Ni2AgAl5 (Imm2)

The starting structure is that of Al (Fm-3m), with 1/8 of the Al replaced by Ag and 1/4 of the Al replaced by Ni in one ordered arrangement.

How was it computed?
r2SCAN: meta-GGA DFT (our DFT code), gave the structure
HSE06: hybrid DFT (our DFT code), relaxed for itself
SevenNet-l3i5: machine-learned potential, relaxed for itself

Computing times, on virtual CPUs of a shared AMD EPYC server
Method | k-points | One run
r2SCAN (our DFT code) | 9×9×9 | 2.2 min on 1 CPU
r2SCAN (VASP) | 9×9×9 | not given
r2SCAN (our DFT code, second run) | 9×9×9 | 72 s on 1 CPU
HSE06 (our DFT code) | 7×7×7 | 2.9 min on 4 CPUs
SevenNet-l3i5 | n/a | under 1 s on 1 CPU
One run is the wall time to compute the 8-atom cell from scratch, at fixed geometry with those k-points, plus any analysis of its bands, orbitals and charges, which differs between methods.

A machine-learned potential finds that this structure, once disturbed, distorts and gains at least 20 meV per atom. The properties listed below are for a state with no moment on Ni. HSE06 tends to make a metal's bands too wide and its moments too large, so a GGA is often nearer to measurement. The density of states is a broadened average over interpolated bands, and can be 20% or more from the value at the Fermi level itself.

Where are the atoms?
The crystal is orthorhombic (Imm2). Its primitive cell in JSON:
{"lattice_angstrom": [[0.0, -3.8557, 0.0], [-3.6886, 0.0, 0.0], [1.8443, -1.9278, -7.8392]], "species": ["Al", "Al", "Al", "Al", "Al", "Ni", "Ni", "Ag"], "fractional": [[0.9919, 0.0081, 0.0162], [0.3831, 0.1169, 0.2339], [0.2582, 0.7418, 0.4835], [0.1191, 0.3809, 0.7618], [0.7604, 0.2396, 0.4793], [0.4939, 0.5061, 0.0121], [0.8698, 0.6302, 0.2604], [0.6236, 0.8764, 0.7527]]}

What is known of its stability?
At 0 K, SevenNet-l3i5 finds it unstable, with imaginary vibration at the zone centre (down to 31i cm⁻¹).

What does the calculation predict?
Property | r2SCAN | HSE06 | SevenNet-l3i5
Formation energy (eV/atom) | −0.192 | −0.208 | −0.242
Volume per atom (Å³) | 13.94 | 14.11 | 14.34
Density of states at E_F (states/eV per atom) | 0.39 | 0.31 | n/a

It has no band gap in r2SCAN. It has none in HSE06 either. The force field EAM disagrees on the volume per atom, giving 15.47 Å³.